Relaxed structures: RuSbAs

In strained RuSbAs, one As atom in 8 was replaced by P, Ge or Pb. All runs used one cell of 24 atoms, in which the atoms and the lattice normal to the strained plane relaxed.

P substituting for As in RuSbAs (Pmn21), under -1% of biaxial strain in the (010) plane (on the ordered crystal's own axes), 1 in 8, relaxed in PBE (VASP):
24
Lattice="-5.6932 6.1843 0.0122 -5.6932 -6.1843 0.0122 5.6792 0 6.489" pbc="T T T"
Sb -0.968 0 0.744
Sb -6.674 -3.09 0.755
Sb -6.674 -0.002 0.755
Sb -6.661 3.092 0.756
Ru -2.91 -4.637 1.747
Ru -2.91 1.545 1.747
Ru -2.908 4.638 1.733
Ru -2.865 -1.546 1.808
As 1.019 -0.006 2.544
As -4.662 -3.09 2.571
As -4.662 -0.002 2.571
As -4.675 3.098 2.556
P -1.786 -1.546 3.946
As -1.837 -4.637 3.957
As -1.837 1.545 3.957
As -1.834 4.638 3.957
Ru -0.113 -3.056 4.748
Ru -0.113 -0.036 4.748
Ru -5.756 0.001 4.778
Ru -0.063 3.091 4.766
Sb -3.768 -1.546 5.7
Sb 1.859 -1.546 5.778
Sb 1.849 1.534 5.757
Sb -3.844 1.559 5.769

Ge substituting for As in RuSbAs (Pmn21), under -1% of biaxial strain in the (010) plane (on the ordered crystal's own axes), 1 in 8, relaxed in PBE (VASP):
24
Lattice="-5.6932 6.1843 -0.0032 -5.6932 -6.1843 -0.0032 5.6969 0 6.5343" pbc="T T T"
Sb -6.669 -3.09 0.74
Sb -6.669 -0.002 0.74
Sb -0.984 -0.005 0.746
Sb -6.677 3.097 0.743
Ru -2.905 -4.639 1.749
Ru -2.937 -1.546 1.732
Ru -2.905 1.547 1.749
Ru -2.913 4.638 1.761
As -4.659 -3.089 2.575
As -4.659 -0.003 2.575
As 1.032 0.002 2.57
As -4.661 3.091 2.567
Ge -1.783 -1.546 3.924
As -1.81 -4.605 3.969
As -1.81 1.513 3.969
As -1.805 4.638 3.961
Ru -0.029 -3.118 4.794
Ru -5.764 -0.001 4.784
Ru -0.029 0.025 4.794
Ru -0.071 3.093 4.787
Sb -3.811 -1.546 5.765
Sb 1.877 -1.546 5.758
Sb -3.817 1.537 5.79
Sb 1.876 1.556 5.794

Pb substituting for As in RuSbAs (Pmn21), under -1% of biaxial strain in the (010) plane (on the ordered crystal's own axes), 1 in 8, relaxed in PBE (VASP):
24
Lattice="-5.6932 6.1843 -0.0269 -5.6932 -6.1843 -0.0269 5.724 0 6.632" pbc="T T T"
Sb -6.644 -3.096 0.718
Sb -6.644 0.004 0.718
Sb -0.994 -0.004 0.743
Sb -6.687 3.096 0.716
Ru -3.014 -1.546 1.605
Ru -2.893 -4.645 1.745
Ru -2.893 1.552 1.745
Ru -2.892 4.638 1.789
As -4.668 -3.098 2.57
As -4.668 0.005 2.57
As 1.05 0.015 2.624
As -4.643 3.077 2.597
As -1.774 -4.634 3.995
Pb -1.861 -1.546 3.97
As -1.774 1.542 3.995
As -1.77 4.638 3.98
Ru -5.742 -0.006 4.811
Ru -0.048 3.098 4.838
Ru 0.07 -3.195 4.881
Ru 0.07 0.103 4.881
Sb 1.908 -1.546 5.764
Sb -3.751 1.511 5.841
Sb 1.943 1.581 5.868
Sb -3.938 -1.546 5.998
